Relaxed structures: CaCoNiSi2

Films of CaCoNiSi2 with (100) faces were cut to different thicknesses. Each has the bulk's composition, and bare surfaces. The in-plane lattice was held at the bulk's, and all atoms relaxed.

CaCoNiSi2 (I-4m2), relaxed in r2SCAN+rVV10:
{"group": "I-4m2", "cell": {"a": 3.876, "c": 9.826}, "sites": [["Ca", "2a", 0, 0, 0], ["Co", "2c", 0, 0.5, 0.25], ["Ni", "2d", 0, 0.5, 0.75], ["Si", "4e", 0, 0, 0.3706]]}

The (100) surface of CaCoNiSi2 (I-4m2), 3.9 Å film, relaxed in r2SCAN:
10
Lattice="3.889 0 0 0 9.8452 0 0 0 14.9344" pbc="T T F"
Si 1.945 1.214 6.325
Ca 1.945 5.015 6.512
Si 1.945 8.559 6.457
Co 0 2.287 6.682
Ni 0 7.538 6.822
Ni 1.945 2.616 8.112
Co 1.945 7.209 8.252
Ca 0 0.092 8.423
Si 0 3.636 8.478
Si 0 6.137 8.609

The (100) surface of CaCoNiSi2 (I-4m2), 3.9 Å film, relaxed in PBEsol:
10
Lattice="3.8704 0 0 0 9.7782 0 0 0 14.9344" pbc="T T F"
Si 1.935 8.562 6.336
Si 1.935 1.254 6.4
Ca 1.935 4.854 6.521
Ni 0 7.49 6.683
Co 0 2.285 6.844
Co 1.935 7.174 8.09
Ni 1.935 2.601 8.251
Ca 0 9.743 8.413
Si 0 6.143 8.535
Si 0 3.673 8.598

The (100) surface of CaCoNiSi2 (I-4m2), 3.9 Å film, relaxed in r2SCAN+rVV10:
10
Lattice="3.8762 0 0 0 9.8261 0 0 0 14.9344" pbc="T T F"
Si 1.938 1.21 6.313
Ca 1.938 5.009 6.506
Si 1.938 8.541 6.452
Co 0 2.29 6.676
Ni 0 7.516 6.827
Ni 1.938 2.603 8.107
Co 1.938 7.203 8.258
Ca 0 0.096 8.428
Si 0 3.628 8.483
Si 0 6.123 8.621

The (100) surface of CaCoNiSi2 (I-4m2), 5.8 Å film, relaxed in r2SCAN:
15
Lattice="3.889 0 0 0 9.8452 0 0 0 16.8688" pbc="T T F"
Ca 1.945 4.876 6.348
Si 1.945 1.352 6.372
Si 1.945 8.531 6.468
Co 0 2.366 6.704
Ni 0 7.512 6.753
Ca 0 0.046 8.434
Ni 1.945 2.507 8.434
Si 0 3.692 8.434
Si 0 6.1 8.434
Co 1.945 7.297 8.434
Ni 0 7.512 10.115
Co 0 2.366 10.165
Si 1.945 8.531 10.401
Si 1.945 1.352 10.497
Ca 1.945 4.876 10.52

The (100) surface of CaCoNiSi2 (I-4m2), 5.8 Å film, relaxed in PBEsol:
15
Lattice="3.8704 0 0 0 9.7782 0 0 0 16.8688" pbc="T T F"
Si 1.935 1.323 6.378
Ca 1.935 4.835 6.369
Si 1.935 8.498 6.475
Co 0 2.348 6.703
Ni 0 7.461 6.745
Ca 0 0.046 8.434
Ni 1.935 2.482 8.434
Si 0 3.671 8.434
Si 0 6.061 8.434
Co 1.935 7.259 8.434
Ni 0 7.461 10.123
Co 0 2.348 10.166
Si 1.935 8.498 10.394
Si 1.935 1.323 10.49
Ca 1.935 4.835 10.5

The (100) surface of CaCoNiSi2 (I-4m2), 5.8 Å film, relaxed in r2SCAN+rVV10:
15
Lattice="3.8762 0 0 0 9.8261 0 0 0 16.8688" pbc="T T F"
Ca 1.938 4.87 6.345
Si 1.938 1.343 6.372
Si 1.938 8.518 6.466
Co 0 2.362 6.706
Ni 0 7.495 6.754
Ca 0 0.045 8.434
Ni 1.938 2.498 8.434
Si 0 3.688 8.434
Si 0 6.087 8.434
Co 1.938 7.288 8.434
Ni 0 7.495 10.115
Co 0 2.362 10.163
Si 1.938 8.518 10.403
Si 1.938 1.343 10.497
Ca 1.938 4.87 10.524

The (100) surface of CaCoNiSi2 (I-4m2), 7.7 Å film, relaxed in r2SCAN (doubtful: the cells may differ in a second way, such as a distortion that only some of them made, so their differences needn't come from the stated change):
20
Lattice="3.889 0 0 0 9.8452 0 0 0 18.8032" pbc="T T F"
Si 1.945 1.828 6.235
Ca 1.945 4.894 6.296
Si 1.945 8.09 6.315
Ni 0 7.268 6.737
Co 0 2.557 6.788
Ca 0 0.014 8.002
Co 1.945 7.261 8.446
Ni 1.945 2.559 8.475
Si 0 3.726 8.629
Si 0 6.107 8.588
Si 1.945 1.185 10.215
Si 1.945 8.648 10.174
Ni 0 7.482 10.328
Co 0 2.338 10.357
Ca 1.945 4.937 10.802
Co 1.945 7.48 12.015
Ni 1.945 2.345 12.066
Si 0 3.167 12.488
Ca 0 9.816 12.507
Si 0 6.751 12.568

The (100) surface of CaCoNiSi2 (I-4m2), 7.7 Å film, relaxed in PBEsol:
20
Lattice="3.8704 0 0 0 9.7782 0 0 0 18.8032" pbc="T T F"
Si 1.935 1.384 6.362
Ca 1.935 4.792 6.421
Si 1.935 8.485 6.409
Ni 0 7.437 6.697
Co 0 2.386 6.757
Ca 0 0.028 8.294
Co 1.935 7.282 8.389
Ni 1.935 2.464 8.481
Si 0 6.099 8.452
Si 0 3.644 8.553
Ni 0 7.353 10.322
Si 1.935 8.534 10.25
Si 1.935 1.21 10.352
Co 0 2.393 10.414
Ca 1.935 4.917 10.509
Co 1.935 7.275 12.046
Ni 1.935 2.548 12.106
Si 0 3.596 12.394
Si 0 6.273 12.441
Ca 0 9.681 12.383

The (100) surface of CaCoNiSi2 (I-4m2), 7.7 Å film, relaxed in r2SCAN+rVV10 (doubtful: the cells may differ in a second way, such as a distortion that only some of them made, so their differences needn't come from the stated change):
20
Lattice="3.8762 0 0 0 9.8261 0 0 0 18.8032" pbc="T T F"
Si 1.938 1.777 6.245
Ca 1.938 4.88 6.303
Si 1.938 8.12 6.321
Ni 0 7.274 6.736
Co 0 2.542 6.783
Ca 0 0.016 8.034
Co 1.938 7.254 8.442
Ni 1.938 2.544 8.475
Si 0 3.714 8.621
Si 0 6.096 8.576
Si 1.938 1.183 10.228
Si 1.938 8.627 10.182
Ni 0 7.457 10.328
Co 0 2.341 10.361
Ca 1.938 4.929 10.77
Co 1.938 7.455 12.02
Ni 1.938 2.361 12.068
Si 0 3.207 12.482
Ca 0 9.793 12.5
Si 0 6.69 12.558
